Relaxed structures: NbMoS2Se2

One point defect at a time was put into NbMoS2Se2: Se vacancy (site 1 of 4); Se vacancy (site 2 of 4). The perfect cell has 36 atoms. Its lattice was held, and the atoms relaxed.

NbMoS2Se2 (P3m1), relaxed in r2SCAN+D3(BJ) (VASP):
{"group": "P3m1", "cell": {"a": 3.316, "c": 25.05}, "sites": [["Mo", "1a", 0, 0, 0.6224], ["Mo", "1c", "2/3", "1/3", 0.3758], ["Nb", "1a", 0, 0, 0.1255], ["Nb", "1c", "2/3", "1/3", 0.8713], ["S", "1a", 0, 0, 0.8102], ["S", "1c", "2/3", "1/3", 0.0634], ["S", "1c", "2/3", "1/3", 0.1876], ["S", "1c", "2/3", "1/3", 0.5631], ["Se", "1a", 0, 0, 0.3098], ["Se", "1a", 0, 0, 0.4415], ["Se", "1a", 0, 0, 0.9404], ["Se", "1c", "2/3", "1/3", 0.689]]}

NbMoS2Se2 (P3m1), relaxed in rev-vdW-DF2 (Quantum ESPRESSO):
{"group": "P3m1", "cell": {"a": 3.314, "c": 25.114}, "sites": [["Mo", "1a", 0, 0, 0.3776], ["Mo", "1b", "1/3", "2/3", 0.6241], ["Nb", "1a", 0, 0, 0.8744], ["Nb", "1b", "1/3", "2/3", 0.1289], ["S", "1a", 0, 0, 0.1906], ["S", "1b", "1/3", "2/3", 0.4373], ["S", "1b", "1/3", "2/3", 0.8118], ["S", "1b", "1/3", "2/3", 0.937], ["Se", "1a", 0, 0, 0.0591], ["Se", "1a", 0, 0, 0.5579], ["Se", "1a", 0, 0, 0.6907], ["Se", "1b", "1/3", "2/3", 0.3105]]}

A neutral Se vacancy (site 1 of 4) in NbMoS2Se2 (P3m1), 36-atom cell, relaxed in r2SCAN+D3(BJ) (VASP):
{"group": "P31m", "cell": {"a": 5.744, "c": 25.05}, "sites": [["Mo", "1a", 0, 0, 0.6223], ["Mo", "2b", "1/3", "2/3", 0.6222], ["Mo", "3c", 0, 0.6599, 0.3751], ["Nb", "1a", 0, 0, 0.1265], ["Nb", "2b", "1/3", "2/3", 0.1262], ["Nb", "3c", 0, "2/3", 0.8717], ["S", "1a", 0, 0, 0.8106], ["S", "2b", "1/3", "2/3", 0.8106], ["S", "3c", 0, 0.6665, 0.1885], ["S", "3c", 0, 0.6669, 0.0643], ["S", "3c", 0, 0.6671, 0.5629], ["Se", "1a", 0, 0, 0.4369], ["Se", "1a", 0, 0, 0.9408], ["Se", "2b", "1/3", "2/3", 0.3086], ["Se", "2b", "1/3", "2/3", 0.4416], ["Se", "2b", "1/3", "2/3", 0.9408], ["Se", "3c", 0, 0.6665, 0.6889]]}

A neutral Se vacancy (site 1 of 4) in NbMoS2Se2 (P3m1), 36-atom cell, relaxed in rev-vdW-DF2 (Quantum ESPRESSO):
{"group": "P31m", "cell": {"a": 5.74, "c": 25.114}, "sites": [["Mo", "1a", 0, 0, 0.6225], ["Mo", "2b", "1/3", "2/3", 0.6224], ["Mo", "3c", 0, 0.6592, 0.3754], ["Nb", "1a", 0, 0, 0.1263], ["Nb", "2b", "1/3", "2/3", 0.1259], ["Nb", "3c", 0, "2/3", 0.8714], ["S", "1a", 0, 0, 0.8097], ["S", "2b", "1/3", "2/3", 0.8097], ["S", "3c", 0, 0.6664, 0.1887], ["S", "3c", 0, 0.667, 0.0636], ["S", "3c", 0, 0.6672, 0.5627], ["Se", "1a", 0, 0, 0.4379], ["Se", "1a", 0, 0, 0.9411], ["Se", "2b", "1/3", "2/3", 0.3083], ["Se", "2b", "1/3", "2/3", 0.4425], ["Se", "2b", "1/3", "2/3", 0.9411], ["Se", "3c", 0, 0.6665, 0.6896]]}

A neutral Se vacancy (site 2 of 4) in NbMoS2Se2 (P3m1), 36-atom cell, relaxed in r2SCAN+D3(BJ) (VASP):
{"group": "P31m", "cell": {"a": 5.744, "c": 25.05}, "sites": [["Mo", "1a", 0, 0, 0.6219], ["Mo", "2b", "1/3", "2/3", 0.6221], ["Mo", "3c", 0, 0.663, 0.3756], ["Nb", "1a", 0, 0, 0.1254], ["Nb", "2b", "1/3", "2/3", 0.1257], ["Nb", "3c", 0, 0.6667, 0.8714], ["S", "1a", 0, 0, 0.8103], ["S", "2b", "1/3", "2/3", 0.8103], ["S", "3c", 0, 0.6665, 0.5625], ["S", "3c", 0, 0.6665, 0.0636], ["S", "3c", 0, 0.667, 0.1878], ["Se", "1a", 0, 0, 0.3127], ["Se", "1a", 0, 0, 0.9405], ["Se", "2b", "1/3", "2/3", 0.3091], ["Se", "2b", "1/3", "2/3", 0.4417], ["Se", "2b", "1/3", "2/3", 0.9405], ["Se", "3c", 0, 0.6669, 0.6885]]}

A neutral Se vacancy (site 2 of 4) in NbMoS2Se2 (P3m1), 36-atom cell, relaxed in rev-vdW-DF2 (Quantum ESPRESSO):
{"group": "P31m", "cell": {"a": 5.74, "c": 25.114}, "sites": [["Mo", "1a", 0, 0, 0.6224], ["Mo", "2b", "1/3", "2/3", 0.6225], ["Mo", "3c", 0, 0.6613, 0.3748], ["Nb", "1a", 0, 0, 0.1254], ["Nb", "2b", "1/3", "2/3", 0.1257], ["Nb", "3c", 0, "2/3", 0.8715], ["S", "1a", 0, 0, 0.8098], ["S", "2b", "1/3", "2/3", 0.8098], ["S", "3c", 0, 0.6664, 0.5626], ["S", "3c", 0, 0.6664, 0.0631], ["S", "3c", 0, 0.667, 0.1883], ["Se", "1a", 0, 0, 0.3118], ["Se", "1a", 0, 0, 0.9412], ["Se", "2b", "1/3", "2/3", 0.3078], ["Se", "2b", "1/3", "2/3", 0.4417], ["Se", "2b", "1/3", "2/3", 0.9412], ["Se", "3c", 0, 0.6669, 0.6895]]}
